Monoclinic Sc2W2C3 from first principles

The starting structure is a calculated one from the Open Quantum Materials Database.

The geometry is from r2SCAN (our DFT code, 500 eV cutoff) under symmetry constraints. Single-point runs followed with the hybrid HSE06 (our DFT code). Values from PBEsol (our DFT code) and the machine-learned potential PET-OMAD-S follow a separate relaxation.

Computing times, on virtual CPUs of a shared AMD EPYC server
Method | k-points | One run
r2SCAN (our DFT code) | 12×12×7 | 88 s on 1 CPU
r2SCAN (VASP) | 12×12×7 | not given
PBEsol (our DFT code) | 12×12×7 | 66 s on 1 CPU
r2SCAN+SOC (our DFT code) | 12×12×7 | 1.8 min on 2 CPUs
HSE06 (our DFT code) | 11×11×7 | 78 s on 8 CPUs
PET-OMAD-S | n/a | under 1 s on 1 CPU
One run is the wall time to compute the 7-atom cell from scratch, at fixed geometry with those k-points, plus any analysis of its bands, orbitals and charges, which differs between methods.

The formation energy's elemental references include diamond-cubic C. HSE06 tends to make a metal's bands too wide and its moments too large, so a GGA is often nearer to measurement. The density of states is a broadened average over interpolated bands, and can be 20% or more from the value at the Fermi level itself.

{"space_group": "C2/m (No. 12)", "abc_angstrom": [10.969, 3.184, 5.456], "angles": [90, 108.09, 90], "sites": [["C", "2a", 0, 0, 0], ["C", "4i", 0.2471, 0, 0.7443], ["Sc", "4i", 0.384, 0, 0.1584], ["W", "4i", 0.1483, 0, 0.3348]]}

At 0 K, PBEsol finds no imaginary vibration at the zone centre.

Formation energy (eV/atom): r2SCAN gives −0.567, PBEsol gives −0.502, PET-OMAD-S gives −0.491
Volume per atom (Å³): r2SCAN gives 12.94, PBEsol gives 12.61, PET-OMAD-S gives 12.55
Bulk modulus (GPa): PBEsol gives 177, PET-OMAD-S gives 168
Density of states at E_F (states/eV per atom): r2SCAN gives 0.30, HSE06 gives 0.23, PBEsol gives 0.33
Shear modulus (GPa): PBEsol gives 127, PET-OMAD-S gives 116
Debye temperature from elasticity (K): PBEsol gives 524, PET-OMAD-S gives 500
Highest phonon at Γ (cm⁻¹): PBEsol gives 790, PET-OMAD-S gives 728

It has no band gap in r2SCAN, and the states at the Fermi level are mainly W d and Sc d. It has none in HSE06 either.